Crystal record: Hf5ZrCoIn2 (Amm2)

This crystal was built from Zr6CoIn2 (P-62m) by replacing 83.3% of the Zr by Hf in an ordered pattern.

Method
We optimised the atoms and lattice with plane-wave r2SCAN in VASP, keeping the symmetry. For comparison we relaxed it with PBEsol (VASP), the machine-learned potential PET-OMat-S and BEEF-vdW (VASP).

Computing times, on virtual CPUs of a shared AMD EPYC server
Method | k-points | One run
r2SCAN (VASP) | 5×5×10 | 3.2 min on 12 CPUs
PBEsol (VASP) | 5×5×10 | 2.9 min on 4 CPUs
BEEF-vdW (VASP) | 5×5×10 | 3.8 min on 4 CPUs
PET-OMat-S | n/a | under 1 s on 1 CPU
One run is the wall time to compute the 9-atom cell from scratch, at fixed geometry with those k-points, plus any analysis of its bands, orbitals and charges, which differs between methods.

The properties listed below are for a state with no moment on Co. BEEF-vdW is a GGA with nonlocal correlation for dispersion forces, fitted with surface chemistry in mind. The density of states is a broadened average over interpolated bands, and can be 20% or more from the value at the Fermi level itself.

Structure
The crystal is orthorhombic (Amm2). Its primitive cell in fractional coordinates:
a, b, c = 8.021, 8.032, 3.351 Å; α, β, γ = 90°, 90°, 120.05°
Co 0 0.0021 0
Hf 0.3886 0.0011 0
Hf 0.6114 0.6125 0
Hf 0 0.3833 0
Hf 0.7593 0.0001 0.5
Hf 0.2407 0.2408 0.5
Zr 0 0.7596 0.5
In 0.3328 0.6667 0.5
In 0.6672 0.3338 0.5

Properties
Property | Method and value
Formation energy (eV/atom) | r2SCAN gives −0.251, PBEsol gives −0.253, PET-OMat-S gives −0.225, BEEF-vdW gives −0.183
Volume per atom (Å³) | r2SCAN gives 20.77, PBEsol gives 20.22, PET-OMat-S gives 21.01, BEEF-vdW gives 21.14
Bulk modulus (GPa) | PET-OMat-S gives 102
Density of states within 0.4 eV of E_F (states/eV per atom) | r2SCAN gives 0.93, PBEsol gives 1.01, BEEF-vdW gives 1.04

It has no band gap in r2SCAN.

Stability
At 0 K, PET-OMat-S finds no imaginary vibration in a supercell of 36 atoms. Its r2SCAN energy of mixing from Zr6CoIn2 and Hf6CoIn2 in the P-62m structure is +11 meV/atom.